Trigonal LiPC2O6 from first principles

This crystal was built from LiVC2O6 (R32) by replacing V by Fe, then replacing Fe by P.

How was it computed?
PBE: plane-wave DFT (VASP), gave the structure
PET-OMat-S: machine-learned potential, relaxed for itself

Computing times, on virtual CPUs of a shared server
Method | k-points | One run
PBE (VASP) | 8×8×8 | 2.3 min on 1 CPU
PET-OMat-S | n/a | under 1 s on 1 CPU
One run is the wall time to compute the 10-atom cell from scratch, at fixed geometry with those k-points, plus any analysis of its bands, orbitals and charges, which differs between methods.

A machine-learned potential finds that this structure, once disturbed, distorts and gains at least 195 meV per atom. The formation energy's elemental references include diamond-cubic C and orthorhombic P.

Where are the atoms?
The crystal is trigonal (R32). Its primitive cell in extended XYZ format, in Å:
10
Lattice="0 -4.0256 2.3242 0 0 4.6483 -5.4814 -1.3418 -2.3242" pbc="T T T"
Li -2.741 -2.684 0
C -1.313 -1.342 2.324
C -4.168 -4.026 2.324
O -4.153 -1.082 -0.718
O -1.329 -2.505 1.746
O -1.329 -1.261 3.62
O -4.153 -2.863 1.746
O -1.329 -4.286 3.93
O -4.153 -4.107 3.62
P 0 0 0

Li has 6 O at 2.25 Å; P has 6 O at 2.10 Å; C has 3 O at 1.30 Å.

What does the calculation predict?
Property | Method and value
Band gap (eV) | PBE gives 2.75
Formation energy (eV/atom) | PBE gives −1.243
Volume per atom (Å³) | PBE gives 10.26, PET-OMat-S gives 10.27
Harmonic-mean electron mass (m_e) | PBE gives 2.101

In PBE the gap is nearly direct; the valence edge is mainly O p; the conduction edge is mainly P p, O p and C p.

What is known of its stability?
At 0 K, PET-OMat-S finds it unstable, with imaginary vibration at the zone centre (down to 235i cm⁻¹).